Relaxed structures: Mo2N

In Mo2N, every Mo atom was replaced by Ti, Ta or W. Each began in the structure of Mo2N, and the atoms and the lattice relaxed within its symmetry.

Ti2N (I41/amd), held on the lattice of Mo2N, relaxed in PBEsol (Quantum ESPRESSO):
{"group": "I4_1/amd", "origin": 2, "cell": {"a": 4.216, "c": 7.958}, "sites": [["N", "4b", 0, 0.25, 0.375], ["Ti", "8e", 0, 0.25, 0.1303]]}
